Relaxed structures: HfTi3Si3Ge

In HfTi3Si3Ge, every Ti atom was replaced by Zr, Nb, Ta or W. Each began in the structure of HfTi3Si3Ge, and the atoms and the lattice relaxed within its symmetry.

HfZr3Si3Ge (Pm), relaxed in PBE (VASP):
{"group": "Pm", "cell": {"a": 5.33, "b": 3.827, "c": 7.022, "beta": 90.03}, "sites": [["Ge", "1b", 0.0532, 0.5, 0.7031], ["Hf", "1a", 0.0757, 0, 0.4193], ["Si", "1a", 0.3468, 0, 0.7959], ["Si", "1a", 0.5621, 0, 0.2933], ["Si", "1b", 0.8375, 0.5, 0.209], ["Zr", "1a", 0.8254, 0, 0.9318], ["Zr", "1b", 0.3248, 0.5, 0.077], ["Zr", "1b", 0.5686, 0.5, 0.5706]]}

HfW3Si3Ge (Pm), relaxed in PBE (VASP):
{"group": "Pm", "cell": {"a": 4.892, "b": 4.207, "c": 5.971, "beta": 92.23}, "sites": [["Ge", "1b", 0.0356, 0.5, 0.2803], ["Hf", "1a", 0.0519, 0, 0.5751], ["Si", "1a", 0.3657, 0, 0.1995], ["Si", "1a", 0.5516, 0, 0.706], ["Si", "1b", 0.8417, 0.5, 0.8139], ["W", "1a", 0.8467, 0, 0.0632], ["W", "1b", 0.3516, 0.5, 0.9292], ["W", "1b", 0.5493, 0.5, 0.4327]]}

HfW3Si3Ge (Pm), held on the lattice of HfTi3Si3Ge, relaxed in PBE (VASP):
{"group": "Pm", "cell": {"a": 5.11, "b": 3.709, "c": 6.688, "beta": 90.5}, "sites": [["Ge", "1b", 0.0381, 0.5, 0.2839], ["Hf", "1a", 0.0795, 0, 0.5814], ["Si", "1a", 0.3698, 0, 0.192], ["Si", "1a", 0.5615, 0, 0.7182], ["Si", "1b", 0.8355, 0.5, 0.8033], ["W", "1a", 0.8289, 0, 0.0517], ["W", "1b", 0.3142, 0.5, 0.9057], ["W", "1b", 0.5666, 0.5, 0.4638]]}
